Relaxed structures: LaYO2Te

In LaYO2Te, a fraction x of the Y atoms was replaced by Lu. Every composition used one cell of 10 atoms with 2 of these sites, and the atoms and the lattice relaxed.

LaYO2Te (I4mm), relaxed in LDA (VASP):
{"group": "I4mm", "cell": {"a": 3.95, "c": 12.542}, "sites": [["La", "2a", 0, 0, 0.9982], ["O", "4b", 0, 0.5, 0.0972], ["Te", "2a", 0, 0, 0.3357], ["Y", "2a", 0, 0, 0.6789]]}

LaYO2Te (I4mm), relaxed in TM (VASP):
{"group": "I4mm", "cell": {"a": 4.011, "c": 12.685}, "sites": [["La", "2a", 0, 0, 0.9985], ["O", "4b", 0, 0.5, 0.0971], ["Te", "2a", 0, 0, 0.3357], ["Y", "2a", 0, 0, 0.6789]]}

LaYO2Te (I4mm), relaxed in B3PW91 (VASP):
{"group": "I4mm", "cell": {"a": 4.019, "c": 12.867}, "sites": [["La", "2a", 0, 0, 0.9998], ["O", "4b", 0, 0.5, 0.097], ["Te", "2a", 0, 0, 0.3371], ["Y", "2a", 0, 0, 0.6764]]}

La2YLuO4Te2 (Amm2), relaxed in PBEsol (our DFT code):
{"group": "Amm2", "cell": {"a": 5.606, "b": 5.606, "c": 12.626}, "sites": [["La", "2a", 0, 0, 0.9977], ["La", "2b", 0.5, 0, 0.4986], ["Lu", "2a", 0, 0, 0.6755], ["O", "8f", 0.2483, 0.2484, 0.598], ["Te", "2a", 0, 0, 0.3354], ["Te", "2b", 0.5, 0, 0.8358], ["Y", "2b", 0.5, 0, 0.1795]]}

La2YLuO4Te2 (Amm2), relaxed in r2SCAN (our DFT code):
{"group": "Amm2", "cell": {"a": 5.662, "b": 5.662, "c": 12.805}, "sites": [["La", "2a", 0, 0, 0.9984], ["La", "2b", 0.5, 0, 0.4993], ["Lu", "2a", 0, 0, 0.6739], ["O", "8f", 0.248, 0.2482, 0.5981], ["Te", "2a", 0, 0, 0.3356], ["Te", "2b", 0.5, 0, 0.8363], ["Y", "2b", 0.5, 0, 0.1785]]}

La2YLuO4Te2 (Amm2), relaxed in LDA (VASP):
{"group": "Amm2", "cell": {"a": 5.561, "b": 5.561, "c": 12.5}, "sites": [["La", "2a", 0, 0, 0.9973], ["La", "2b", 0.5, 0, 0.4982], ["Lu", "2a", 0, 0, 0.6765], ["O", "8f", 0.2483, 0.2485, 0.5982], ["Te", "2a", 0, 0, 0.3347], ["Te", "2b", 0.5, 0, 0.8351], ["Y", "2b", 0.5, 0, 0.1802]]}

La2YLuO4Te2 (Amm2), relaxed in r2SCAN+rVV10 (our DFT code):
{"group": "Amm2", "cell": {"a": 5.641, "b": 5.641, "c": 12.718}, "sites": [["La", "2a", 0, 0, 0.9978], ["La", "2b", 0.5, 0, 0.4988], ["Lu", "2a", 0, 0, 0.6747], ["O", "8f", 0.248, 0.2481, 0.5982], ["Te", "2a", 0, 0, 0.3353], ["Te", "2b", 0.5, 0, 0.8359], ["Y", "2b", 0.5, 0, 0.1792]]}

La2YLuO4Te2 (Amm2), relaxed in B3PW91 (VASP):
{"group": "Amm2", "cell": {"a": 5.666, "b": 5.666, "c": 12.84}, "sites": [["La", "2a", 0, 0, 0.0009], ["La", "2b", 0.5, 0, 0.5003], ["Lu", "2a", 0, 0, 0.3257], ["O", "8f", 0.2488, 0.2489, 0.4023], ["Te", "2a", 0, 0, 0.6636], ["Te", "2b", 0.5, 0, 0.1631], ["Y", "2b", 0.5, 0, 0.8226]]}

LaLuO2Te (I4mm), relaxed in HSE06 (our DFT code):
{"group": "I4mm", "cell": {"a": 3.981, "c": 12.761}, "sites": [["La", "2a", 0, 0, 0.9989], ["Lu", "2a", 0, 0, 0.6754], ["O", "4b", 0, 0.5, 0.0985], ["Te", "2a", 0, 0, 0.3359]]}

LaLuO2Te (I4mm), relaxed in PBEsol (our DFT code):
{"group": "I4mm", "cell": {"a": 3.946, "c": 12.579}, "sites": [["La", "2a", 0, 0, 0.9976], ["Lu", "2a", 0, 0, 0.6769], ["O", "4b", 0, 0.5, 0.099], ["Te", "2a", 0, 0, 0.3347]]}

LaLuO2Te (I4mm), relaxed in r2SCAN (our DFT code):
{"group": "I4mm", "cell": {"a": 3.982, "c": 12.756}, "sites": [["La", "2a", 0, 0, 0.9983], ["Lu", "2a", 0, 0, 0.6755], ["O", "4b", 0, 0.5, 0.0992], ["Te", "2a", 0, 0, 0.3351]]}

LaLuO2Te (I4mm), relaxed in LDA (VASP):
{"group": "I4mm", "cell": {"a": 3.914, "c": 12.456}, "sites": [["La", "2a", 0, 0, 0.9972], ["Lu", "2a", 0, 0, 0.6779], ["O", "4b", 0, 0.5, 0.0991], ["Te", "2a", 0, 0, 0.3339]]}

LaLuO2Te (I4mm), relaxed in r2SCAN+rVV10 (our DFT code):
{"group": "I4mm", "cell": {"a": 3.967, "c": 12.666}, "sites": [["La", "2a", 0, 0, 0.9977], ["Lu", "2a", 0, 0, 0.6764], ["O", "4b", 0, 0.5, 0.0993], ["Te", "2a", 0, 0, 0.3346]]}

LaLuO2Te (started in I4mm), relaxed in TM (VASP):
{"group": "Fmm2", "cell": {"a": 5.613, "b": 5.617, "c": 12.607}, "sites": [["La", "4a", 0, 0, 0.9976], ["Lu", "4a", 0, 0, 0.6782], ["O", "8b", 0.25, 0.25, 0.0989], ["Te", "4a", 0, 0, 0.3337]]}

LaLuO2Te (I4mm), relaxed in B3PW91 (VASP):
{"group": "I4mm", "cell": {"a": 3.992, "c": 12.797}, "sites": [["La", "2a", 0, 0, 0.999], ["Lu", "2a", 0, 0, 0.6756], ["O", "4b", 0, 0.5, 0.0983], ["Te", "2a", 0, 0, 0.336]]}
